Cd2Pd6B (Fm-3m)

Cd2Pd6B was derived from Mg2Pt6B (Fm-3m) by replacing Pt by Pd, then replacing Mg by Cd.

VASP relaxed the cell in PBEsol, with PBE PAW potentials (B, Pd, Cd), a 520 eV cutoff, Gaussian smearing of 0.1 eV. That geometry also served for the hybrid HSE06 (VASP) and the hybrid HSE03 (VASP). A copy was also relaxed with the machine-learned potential PET-MAD-S 1.6.

Computing times, on virtual CPUs of a shared Intel Xeon server
Method | k-points | One run
PBEsol (VASP) | 7×7×7 | 75 s on 1 CPU
mBEEF (VASP) | 7×7×7 | 4.2 min on 2 CPUs
HSE06 (VASP) | 6×6×6 | 11 min on 16 CPUs
HSE03 (VASP) | 6×6×6 | 15 min on 16 CPUs
PET-MAD-S 1.6 | n/a | under 1 s on 1 CPU
One run is the wall time to compute the 9-atom cell from scratch, at fixed geometry with those k-points, plus any analysis of its bands, orbitals and charges, which differs between methods. HSE06 (VASP) takes its exact exchange from every second k-point along each axis. HSE03 (VASP) takes its exact exchange from every second k-point along each axis.

HSE06 tends to make a metal's bands too wide and its moments too large, so a GGA is often nearer to measurement. HSE03 tends to make a metal's bands too wide and its moments too large, so a GGA is often nearer to measurement. HSE03 is the screened hybrid HSE with about the range that was first printed for it, which is shorter than HSE06's. The density of states is a broadened average over interpolated bands, and can be 20% or more from the value at the Fermi level itself.

The crystal is cubic (Fm-3m). Its primitive cell in fractional coordinates:
a, b, c = 5.72, 5.72, 5.72 Å; α, β, γ = 60°, 60°, 60°
B 0 0 0
Cd 0.25 0.25 0.25
Cd 0.75 0.75 0.75
Pd 0.7442 0.2558 0.2558
Pd 0.2558 0.7442 0.7442
Pd 0.2558 0.7442 0.2558
Pd 0.7442 0.2558 0.7442
Pd 0.2558 0.2558 0.7442
Pd 0.7442 0.7442 0.2558

Property | Method and value
Formation energy (eV/atom) | PBEsol gives −0.402, PET-MAD-S 1.6 gives −0.468
Volume per atom (Å³) | PBEsol gives 14.70, PET-MAD-S 1.6 gives 15.01
Bulk modulus (GPa) | PBEsol gives 171, PET-MAD-S 1.6 gives 145
Density of states at E_F (states/eV per atom) | PBEsol gives 0.33, HSE06 gives 0.19, HSE03 gives 0.21
Shear modulus (GPa) | PBEsol gives 53, PET-MAD-S 1.6 gives 52
Debye temperature from elasticity (K) | PBEsol gives 300, PET-MAD-S 1.6 gives 299
Highest phonon at Γ (cm⁻¹) | PBEsol gives 568, PET-MAD-S 1.6 gives 568

It has no band gap in PBEsol, and the states at the Fermi level are mainly Pd d. It has none in HSE06 or HSE03 either.

At 0 K, PBEsol finds no imaginary vibration at the zone centre.